Hexagonal FeNi9 from first principles

This crystal was modelled from FeCo9 (P-6m2; itself made from Co by substitution) by replacing Co by Ni.

How was it computed?
PBE: plane-wave DFT (VASP), gave the structure
PET-OMat-S: machine-learned potential, relaxed for itself

Computing times, on virtual CPUs of a shared server
Method | k-points | One run
PBE (VASP) | 14×14×2 | 3.8 min on 8 CPUs
PET-OMat-S | n/a | under 1 s on 1 CPU
One run is the wall time to compute the 10-atom cell from scratch, at fixed geometry with those k-points, plus any analysis of its bands, orbitals and charges, which differs between methods.

The density of states is a broadened average over interpolated bands, and can be 20% or more from the value at the Fermi level itself. The spins were started parallel, and another order may lie lower.

Where are the atoms?
data_FeNi9
_symmetry_space_group_name_H-M 'P-6m2'
_symmetry_Int_Tables_number 187
_cell_length_a 2.491
_cell_length_b 2.491
_cell_length_c 20.425
_cell_angle_alpha 90
_cell_angle_beta 90
_cell_angle_gamma 120
loop_
_atom_site_label
_atom_site_fract_x
_atom_site_fract_y
_atom_site_fract_z
Fe1 0.6667 0.3333 0.5
Ni1 0.3333 0.6667 0
Ni2 0.6667 0.3333 0.0997
Ni3 0.3333 0.6667 0.1994
Ni4 0.6667 0.3333 0.2993
Ni5 0.3333 0.6667 0.4

What does the calculation predict?
Property | Method and value
Formation energy (eV/atom) | PBE gives 0.017, PET-OMat-S gives 0.015
Spin moment per atom (μB) | PBE gives 0.81
Volume per atom (Å³) | PBE gives 10.97, PET-OMat-S gives 10.89
Bulk modulus (GPa) | PET-OMat-S gives 178
Density of states at E_F (states/eV per atom) | PBE gives 1.74

It has no band gap in PBE, and the states at the Fermi level are mainly Ni d.

What has been measured?
A sample of this composition has been made, with a cell that fits Fm-3m (quoted by Paradezhenko et al., 2021).

What is known of its stability?
At 0 K, PET-OMat-S finds no imaginary vibration at the zone centre.